Relaxed structures: Al5PSb4

One point defect at a time was put into Al5PSb4: Al vacancy (next to 2 P and 2 Sb); Sb-on-Al antisite (next to 2 P and 2 Sb); Sb-on-P antisite. The perfect cell has 70 atoms. Its lattice was held, and the atoms relaxed.

A neutral Al vacancy (next to 2 P and 2 Sb) in Al5PSb4 (Imm2), 70-atom cell, relaxed in r2SCAN:
69
Lattice="-4.2679 0 -12.0436 -6.4018 10.6767 3.0109 6.4018 10.6767 -3.0109" pbc="T T T"
Al -4.248 4.308 -11.967
Al -4.248 17.046 -11.967
Al -4.34 8.86 -11.931
Al 0.068 8.854 -11.932
Al -4.34 12.493 -11.931
Al 0.068 12.499 -11.932
Sb -4.251 2.056 -10.572
Sb -4.251 19.298 -10.572
Sb -4.298 6.56 -10.538
Sb 0.02 6.559 -10.547
P -4.425 10.677 -10.475
P 0.165 10.677 -10.481
Sb -4.298 14.794 -10.538
Sb 0.02 14.794 -10.547
Al -6.496 10.677 -9.355
Al 2.224 10.677 -9.339
Al -2.122 1.969 -8.969
Al -2.136 6.678 -9.02
Al -2.136 14.675 -9.02
Al -2.122 19.385 -8.969
Al -6.42 6.388 -8.94
Al -6.42 14.965 -8.94
Sb -2.139 4.337 -7.578
Sb -6.413 8.657 -7.559
Sb 2.16 8.656 -7.551
Sb -6.413 12.696 -7.559
Sb 2.16 12.698 -7.551
Sb -2.139 17.017 -7.578
Sb -2.124 9.115 -7.524
Sb -2.124 12.238 -7.524
Al -4.252 4.276 -5.963
Al -0.006 4.294 -5.998
Al -4.278 8.832 -5.957
Al -4.278 12.522 -5.957
Al -4.252 17.078 -5.963
Al -0.006 17.06 -5.998
Al 0.022 8.832 -5.945
Al 0.022 12.521 -5.945
Sb -4.261 6.526 -4.561
Sb -4.261 14.827 -4.561
Sb 0.004 6.526 -4.546
P -8.46 10.677 -4.546
P -4.297 10.677 -4.457
P 4.254 10.677 -4.499
Sb 0.004 14.827 -4.546
P 0.054 10.677 -4.44
Al -6.405 10.677 -3.223
Al -2.133 10.677 -3.236
Al 2.158 10.677 -3.168
Al -2.14 6.396 -2.975
Al -2.14 14.957 -2.975
Al -2.139 1.923 -2.92
Al 2.13 6.455 -2.925
Al 2.13 14.898 -2.925
Al -2.139 19.431 -2.92
Sb -2.129 4.185 -1.489
Sb 2.135 4.194 -1.52
Sb -6.431 8.614 -1.527
Sb -2.147 8.622 -1.544
Sb -6.431 12.74 -1.527
Sb -2.147 12.732 -1.544
Sb -2.129 17.168 -1.489
Sb 2.135 17.159 -1.52
Sb 2.136 8.659 -1.428
Sb 2.136 12.695 -1.428
Al -4.286 8.748 0.043
Al -4.286 12.606 0.043
P -4.356 10.677 1.461
Al -6.423 10.677 2.771

A neutral Al vacancy (next to 2 P and 2 Sb) in Al5PSb4 (Imm2), 70-atom cell, relaxed in PBEsol:
69
Lattice="-4.2553 0 -11.9842 -6.3821 10.6513 2.9958 6.3821 10.6513 -2.9958" pbc="T T T"
Al -4.237 4.297 -11.899
Al -4.327 8.868 -11.858
Al 0.064 8.864 -11.854
Al -4.327 12.435 -11.858
Al 0.064 12.438 -11.854
Al -4.237 17.006 -11.899
Sb -4.247 2.045 -10.51
Sb -4.289 6.556 -10.492
Sb 0.026 6.554 -10.499
Sb -4.289 14.747 -10.492
Sb 0.026 14.748 -10.499
Sb -4.247 19.258 -10.51
P -4.357 10.651 -10.35
P 0.097 10.651 -10.349
Al -6.476 10.651 -9.323
Al 2.211 10.651 -9.309
Al -2.132 6.669 -8.974
Al -2.132 14.633 -8.974
Al -2.116 1.963 -8.925
Al -6.405 6.37 -8.892
Al -6.405 14.933 -8.892
Al -2.116 19.34 -8.925
Sb -2.131 4.329 -7.551
Sb -2.131 16.974 -7.551
Sb -6.393 8.642 -7.527
Sb 2.154 8.642 -7.518
Sb -2.115 9.117 -7.531
Sb -2.115 12.186 -7.531
Sb -6.393 12.66 -7.527
Sb 2.154 12.66 -7.518
Al -0.003 4.286 -5.974
Al -0.003 17.016 -5.974
Al -4.235 4.269 -5.928
Al -4.25 8.819 -5.949
Al 0.009 8.819 -5.934
Al -4.25 12.484 -5.949
Al 0.009 12.484 -5.934
Al -4.235 17.033 -5.928
Sb -4.239 6.525 -4.545
Sb 0.005 6.521 -4.533
P -8.436 10.651 -4.523
P 4.238 10.651 -4.466
Sb -4.239 14.777 -4.545
Sb 0.005 14.782 -4.533
P -4.28 10.651 -4.438
P 0.053 10.651 -4.418
Al -6.383 10.651 -3.216
Al -2.125 10.651 -3.238
Al 2.148 10.651 -3.151
Al -2.127 6.38 -2.955
Al -2.127 14.923 -2.955
Al -2.134 1.913 -2.905
Al 2.118 6.445 -2.903
Al 2.118 14.857 -2.903
Al -2.134 19.39 -2.905
Sb -2.124 4.169 -1.478
Sb 2.124 4.179 -1.516
Sb -6.413 8.594 -1.524
Sb -2.131 8.61 -1.534
Sb -6.413 12.708 -1.524
Sb -2.131 12.692 -1.534
Sb -2.124 17.133 -1.478
Sb 2.124 17.124 -1.516
Sb 2.129 8.643 -1.405
Sb 2.129 12.659 -1.405
Al -4.271 8.732 0.035
Al -4.271 12.57 0.035
P -4.345 10.651 1.455
Al -6.404 10.651 2.756

A neutral Sb-on-Al antisite (next to 2 P and 2 Sb) in Al5PSb4 (Imm2), 70-atom cell, relaxed in r2SCAN:
70
Lattice="-4.2679 0 -12.0436 -6.4018 10.6767 3.0109 6.4018 10.6767 -3.0109" pbc="T T T"
Al -4.247 4.301 -11.997
Al -4.374 8.783 -11.973
Al 0.098 8.782 -11.971
Al -4.374 12.571 -11.973
Al 0.098 12.571 -11.971
Al -4.247 17.052 -11.997
Sb -4.232 2.059 -10.58
P -4.704 10.677 -10.595
P 0.435 10.677 -10.588
Sb -4.232 19.294 -10.58
Sb -4.279 6.522 -10.536
Sb 0.007 6.524 -10.537
Sb -4.279 14.831 -10.536
Sb 0.007 14.829 -10.537
Sb -2.124 10.677 -9.474
Al -6.652 10.677 -9.282
Al 2.38 10.677 -9.263
Al -2.118 1.933 -8.961
Al -6.404 6.386 -8.97
Al -2.135 6.413 -8.999
Al -2.135 14.94 -8.999
Al -6.404 14.968 -8.97
Al -2.118 19.42 -8.961
Sb -6.427 8.64 -7.559
Sb -6.427 12.714 -7.559
Sb -2.138 4.198 -7.522
Sb -2.12 8.612 -7.462
Sb 2.172 8.643 -7.536
Sb -2.12 12.741 -7.462
Sb 2.172 12.711 -7.536
Sb -2.138 17.156 -7.522
Al -4.272 4.274 -5.964
Al 0 4.29 -5.961
Al -4.314 8.78 -5.96
Al -4.314 12.573 -5.96
Al -4.272 17.079 -5.964
Al 0 17.063 -5.961
Al 0.059 8.78 -5.933
Al 0.059 12.573 -5.933
Sb -4.284 6.506 -4.535
Sb 0.013 6.515 -4.496
P -8.384 10.677 -4.535
P -4.24 10.677 -4.517
P 0.021 10.677 -4.487
P 4.221 10.677 -4.5
Sb -4.284 14.848 -4.535
Sb 0.013 14.839 -4.496
Al -6.329 10.677 -3.233
Al -2.123 10.677 -3.248
Al 2.129 10.677 -3.188
Al -2.156 6.383 -2.973
Al -2.156 14.971 -2.973
Al -2.13 1.923 -2.918
Al 2.143 6.448 -2.906
Al 2.143 14.906 -2.906
Al -2.13 19.431 -2.918
Sb -2.178 8.62 -1.556
Sb -2.178 12.734 -1.556
Sb -2.135 4.174 -1.483
Sb 2.146 4.189 -1.514
Sb -6.417 8.63 -1.518
Sb -6.417 12.723 -1.518
Sb -2.135 17.18 -1.483
Sb 2.146 17.165 -1.514
Sb 2.131 8.678 -1.416
Sb 2.131 12.675 -1.416
Al -4.294 8.749 0.056
Al -4.294 12.604 0.056
P -4.427 10.677 1.472
Al -6.479 10.677 2.777

A neutral Sb-on-Al antisite (next to 2 P and 2 Sb) in Al5PSb4 (Imm2), 70-atom cell, relaxed in PBEsol:
70
Lattice="-4.2553 0 -11.9842 -6.3821 10.6513 2.9958 6.3821 10.6513 -2.9958" pbc="T T T"
Al -4.233 4.296 -11.934
Al -4.359 8.774 -11.908
Al 0.094 8.774 -11.907
Al -4.359 12.528 -11.908
Al 0.094 12.528 -11.907
Al -4.233 17.007 -11.934
Sb -4.222 2.052 -10.527
Sb -4.267 6.516 -10.486
Sb 0.006 6.519 -10.488
P -4.682 10.651 -10.513
P 0.427 10.651 -10.508
Sb -4.267 14.787 -10.486
Sb 0.006 14.784 -10.488
Sb -4.222 19.25 -10.527
Sb -2.12 10.651 -9.46
Al -6.654 10.651 -9.236
Al 2.392 10.651 -9.216
Al -2.129 6.397 -8.952
Al -2.129 14.906 -8.952
Al -2.114 1.925 -8.915
Al -6.386 6.363 -8.924
Al -6.386 14.939 -8.924
Al -2.114 19.377 -8.915
Sb -2.131 4.184 -7.484
Sb -6.412 8.619 -7.526
Sb 2.168 8.622 -7.501
Sb -6.412 12.684 -7.526
Sb 2.168 12.681 -7.501
Sb -2.131 17.118 -7.484
Sb -2.114 8.603 -7.438
Sb -2.114 12.7 -7.438
Al -4.26 4.27 -5.931
Al 0.002 4.285 -5.929
Al -4.301 8.77 -5.94
Al 0.058 8.769 -5.911
Al -4.301 12.532 -5.94
Al 0.058 12.534 -5.911
Al -4.26 17.032 -5.931
Al 0.002 17.018 -5.929
Sb -4.269 6.504 -4.519
Sb 0.013 6.51 -4.477
P -8.345 10.651 -4.511
P -4.219 10.651 -4.491
P 0.022 10.651 -4.459
P 4.2 10.651 -4.471
Sb -4.269 14.799 -4.519
Sb 0.013 14.792 -4.477
Al -6.298 10.651 -3.221
Al -2.111 10.651 -3.239
Al 2.118 10.651 -3.176
Al 6.294 10.651 -3.23
Al -2.15 6.363 -2.956
Al -2.15 14.94 -2.956
Al -2.122 1.913 -2.903
Al 2.134 6.435 -2.885
Al 2.134 14.867 -2.885
Al -2.122 19.39 -2.903
Sb -2.129 4.157 -1.473
Sb 2.14 4.172 -1.511
Sb -6.397 8.61 -1.514
Sb -2.167 8.602 -1.55
Sb -6.397 12.692 -1.514
Sb -2.167 12.701 -1.55
Sb -2.129 17.146 -1.473
Sb 2.14 17.13 -1.511
Sb 2.124 8.664 -1.403
Sb 2.124 12.639 -1.403
Al -4.279 8.734 0.052
Al -4.279 12.569 0.052
P -4.427 10.651 1.466

A neutral Sb-on-P antisite in Al5PSb4 (Imm2), 70-atom cell, relaxed in r2SCAN:
70
Lattice="-4.2679 0 -12.0436 -6.4018 10.6767 3.0109 6.4018 10.6767 -3.0109" pbc="T T T"
Al -0.001 8.588 -12.104
Al -0.001 12.766 -12.104
Al -4.23 4.304 -12.004
Al -4.274 8.759 -11.979
Al -4.274 12.594 -11.979
Al -4.23 17.05 -12.004
Sb -4.229 2.064 -10.588
Sb -4.229 19.29 -10.588
Sb -0.001 6.444 -10.533
Sb -4.261 6.514 -10.534
P -4.349 10.677 -10.543
Sb -0.001 10.677 -10.517
Sb -4.261 14.84 -10.534
Sb -0.001 14.909 -10.533
Al -6.452 10.677 -9.266
Al -2.334 10.677 -9.163
Al 2.329 10.677 -9.156
Al -2.131 1.916 -8.961
Al -6.398 6.437 -8.976
Al -2.137 6.402 -8.973
Al -6.398 14.917 -8.976
Al -2.137 14.951 -8.973
Al -2.131 19.437 -8.961
Sb -2.144 4.172 -7.528
Sb -2.165 8.617 -7.496
Sb 2.165 8.615 -7.492
Sb -6.403 8.657 -7.529
Sb -6.403 12.696 -7.529
Sb -2.165 12.736 -7.496
Sb 2.165 12.739 -7.492
Sb -2.144 17.182 -7.528
Al -4.268 4.277 -5.96
Al -0.02 4.276 -5.962
Al -0.002 8.773 -5.959
Al -0.002 12.581 -5.959
Al -4.268 17.076 -5.96
Al -0.02 17.078 -5.962
Al -4.284 8.746 -5.922
Al -4.284 12.607 -5.922
Sb -4.284 6.492 -4.493
Sb -0.022 6.504 -4.535
P -8.458 10.677 -4.512
P -4.247 10.677 -4.506
P 0.005 10.677 -4.515
P 4.271 10.677 -4.509
Sb -0.022 14.849 -4.535
Sb -4.284 14.861 -4.493
Al 2.139 10.677 -3.25
Al -6.356 10.677 -3.234
Al -2.121 10.677 -3.241
Al -2.137 6.402 -2.952
Al 2.12 6.386 -2.998
Al -2.137 14.952 -2.952
Al 2.12 14.967 -2.998
Al -2.111 1.931 -2.914
Al -2.111 19.423 -2.914
Sb 2.097 8.613 -1.561
Sb 2.097 12.74 -1.561
Sb -2.111 4.185 -1.491
Sb 2.154 4.18 -1.528
Sb -6.401 8.639 -1.512
Sb -2.136 8.641 -1.517
Sb -6.401 12.714 -1.512
Sb -2.136 12.712 -1.517
Sb -2.111 17.168 -1.491
Sb 2.154 17.174 -1.528
Al -4.27 8.763 0.062
Al -4.27 12.591 0.062
P -4.292 10.677 1.499
Al -6.411 10.677 2.775

A neutral Sb-on-P antisite in Al5PSb4 (Imm2), 70-atom cell, relaxed in PBEsol:
70
Lattice="-4.2553 0 -11.9842 -6.3821 10.6513 2.9958 6.3821 10.6513 -2.9958" pbc="T T T"
Al -0.001 8.573 -12.048
Al -0.001 12.73 -12.048
Al -4.213 4.299 -11.941
Al -4.261 8.745 -11.921
Al -4.261 12.558 -11.921
Al -4.213 17.003 -11.941
Sb -4.215 2.057 -10.54
Sb -0.001 6.436 -10.481
Sb -4.249 6.507 -10.481
P -4.341 10.651 -10.488
Sb -0.001 10.651 -10.457
Sb -4.249 14.796 -10.481
Sb -0.001 14.866 -10.481
Sb -4.215 19.245 -10.54
Al -6.437 10.651 -9.226
Al -2.333 10.651 -9.121
Al 2.327 10.651 -9.113
Al -2.125 1.904 -8.918
Al -6.38 6.419 -8.927
Al -2.13 6.384 -8.925
Al -6.38 14.884 -8.927
Al -2.13 14.918 -8.925
Al -2.125 19.398 -8.918
Sb -2.139 4.154 -7.494
Sb -6.383 8.64 -7.494
Sb -2.158 8.598 -7.46
Sb 2.159 8.594 -7.456
Sb -6.383 12.662 -7.494
Sb -2.158 12.705 -7.46
Sb 2.159 12.709 -7.456
Sb -2.139 17.149 -7.494
Al -4.255 4.271 -5.928
Al -0.024 4.27 -5.929
Al -4.271 8.73 -5.892
Al -0.002 8.761 -5.932
Al -0.002 12.542 -5.932
Al -4.271 12.572 -5.892
Al -4.255 17.031 -5.928
Al -0.024 17.033 -5.929
Sb -4.272 6.482 -4.47
Sb -0.025 6.498 -4.516
P -8.427 10.651 -4.485
P -4.23 10.651 -4.477
P 0.006 10.651 -4.484
P 4.256 10.651 -4.48
Sb -4.272 14.82 -4.47
Sb -0.025 14.804 -4.516
Al -6.332 10.651 -3.223
Al -2.112 10.651 -3.229
Al 2.133 10.651 -3.239
Al 2.111 6.368 -2.984
Al 2.111 14.935 -2.984
Al -2.104 1.92 -2.899
Al -2.131 6.382 -2.932
Al -2.131 14.921 -2.932
Al -2.104 19.382 -2.899
Sb 2.088 8.593 -1.557
Sb 2.088 12.709 -1.557
Sb -2.101 4.168 -1.482
Sb 2.15 4.163 -1.525
Sb -6.383 8.621 -1.508
Sb -2.13 8.623 -1.511
Sb -6.383 12.682 -1.508
Sb -2.13 12.68 -1.511
Sb -2.101 17.135 -1.482
Sb 2.15 17.139 -1.525
Al -4.257 8.748 0.06
Al -4.257 12.554 0.06
P -4.283 10.651 1.498
Al -6.394 10.651 2.756
